Computed properties of Sc2TaBiO8 (I-4)

Sc2TaBiO8 was derived from Sc2TaNbO8 (I-4; itself made from LaNbO4 by substitution) by replacing Nb by Bi.

How was it computed?
Our DFT code relaxed the cell in r2SCAN, with our DFT code's soft PAW datasets, plane waves to 500 eV, Gaussian smearing of 0.02 eV. That geometry also served for the hybrid PBE0 (our DFT code). A copy was also relaxed with PBEsol (our DFT code).

Computing times, on virtual CPUs of a shared Intel Xeon (Granite Rapids) server
Method | k-points | One run
r2SCAN (our DFT code) | 8×8×8 | 2.4 min on 2 CPUs
r2SCAN (VASP) | 8×8×8 | not given
PBEsol (our DFT code) | 8×8×8 | 3.7 min on 1 CPU
r2SCAN+rVV10 (our DFT code) | 8×8×8 | 1.9 min on 1 CPU
PBE0 (our DFT code) | 4×4×4 | 3.7 min on 2 CPUs
One run is the wall time to compute the 12-atom cell from scratch, at fixed geometry with those k-points, plus any analysis of its bands, orbitals and charges, which differs between methods.

A machine-learned potential finds that this structure, once disturbed, distorts and gains at least 15 meV per atom. Spin-orbit coupling is left out of the properties listed below, though the crystal holds Bi.

Where are the atoms?
The crystal is tetragonal (I-4). Its primitive cell in extended XYZ format, in Å:
12
Lattice="-2.5304 2.5304 5.3214 2.5304 -2.5304 5.3214 2.5304 2.5304 -5.3214" pbc="T T T"
O 1.103 1.362 4.293
O 1.293 1.067 1.696
O 1.238 1.463 7.017
O 1.428 1.169 -1.028
O 1.067 3.768 -1.696
O 1.169 3.633 1.028
O 1.362 -1.103 6.35
O 1.463 -1.238 3.625
Sc 0 0 0
Sc 0 2.53 2.661
Bi 0 0 5.321
Ta 2.53 0 2.661

What does the calculation predict?
Method | Band gap (eV) | Formation energy (eV/atom) | Volume per atom (Å³) | Harmonic-mean electron mass (m_e)
r2SCAN | 2.04 | −2.757 | 11.36 | 1.336
PBE0 | 3.79 | n/a | n/a | n/a
PBEsol | 1.49 | −2.596 | 11.21 | 1.150

In r2SCAN the gap is indirect; the valence edge is mainly O p; the conduction edge is mainly O p and Bi s.

What is known of its stability?
At 0 K, the machine-learned potential PET-MAD-S 1.6 finds it unstable, with imaginary vibration at the zone centre (down to 51i cm⁻¹).